Monoclinic Ba4PN from first principles

The starting structure is a calculated one from the Alexandria database (agm005789612).

r2SCAN: meta-GGA DFT, gave the structure
PBEsol: plane-wave DFT, relaxed for itself

Computing times, on virtual CPUs of a shared AMD EPYC server
Method | k-points | One run
r2SCAN | 5×9×5 | 58 s on 1 CPU
PBEsol | 5×9×5 | 47 s on 1 CPU
r2SCAN (second run) | 5×9×5 | 44 s on 1 CPU
HSE06 | 4×7×4 | 82 s on 2 CPUs
HSE03+SOC | 4×7×4 | 3.1 min on 8 CPUs
One run is the wall time to compute the 6-atom cell from scratch, at fixed geometry with those k-points, plus any analysis of its bands, orbitals and charges, which differs between methods.

The formation energy's elemental references include orthorhombic P. The plasma energy is the unscreened one, from the bands' slopes on the Fermi surface, which was sampled on a fine grid of its own, and not on the k-mesh. It is not the plasmon's energy, which is shifted by transitions between bands. Among metals that have been measured, Drude fits to optical data mostly come within 10% of such values for simple and noble metals. They are up to about 40% lower for transition metals and their compounds, and lower still for strongly correlated ones. The mean over directions is a root mean square. The product ρλ of resistivity and mean free path follows from the Fermi surface alone, which was sampled on a fine grid of its own, and not on the k-mesh. It assumes one mean free path λ for all electrons, and gives neither ρ nor λ by itself. The smaller it is, the less resistivity a thin film's or wire's surfaces add. As a guide to real films it is rough: among metals that have been measured, fits to resistivity against thickness match it for some, and are larger for most, at times tenfold. The mean over directions is a harmonic one.

Property | Method and value
Formation energy (eV/atom) | r2SCAN gives −0.755, PBEsol gives −0.640
Volume per atom (Å³) | r2SCAN gives 43.05, PBEsol gives 40.24
Drude plasma energy (mean over directions), in eV | r2SCAN gives 1.79, PBEsol gives 1.73
Resistivity times mean free path, ρλ (mean over directions), in 10⁻¹⁶ Ω m² | r2SCAN gives 53.7, PBEsol gives 45.0

It has no band gap in r2SCAN. It has none in HSE06 or HSE03+SOC either.

At 0 K, PBEsol finds no imaginary vibration in a supercell of 72 atoms.

{"space_group": "P2/m (No. 10)", "abc_angstrom": [7.596, 4.315, 8.134], "angles": [90, 104.35, 90], "sites": [["N", "1e", 0.5, 0.5, 0], ["P", "1a", 0, 0, 0], ["Ba", "2m", 0.6943, 0, 0.1935], ["Ba", "2n", 0.2571, 0.5, 0.2075]]}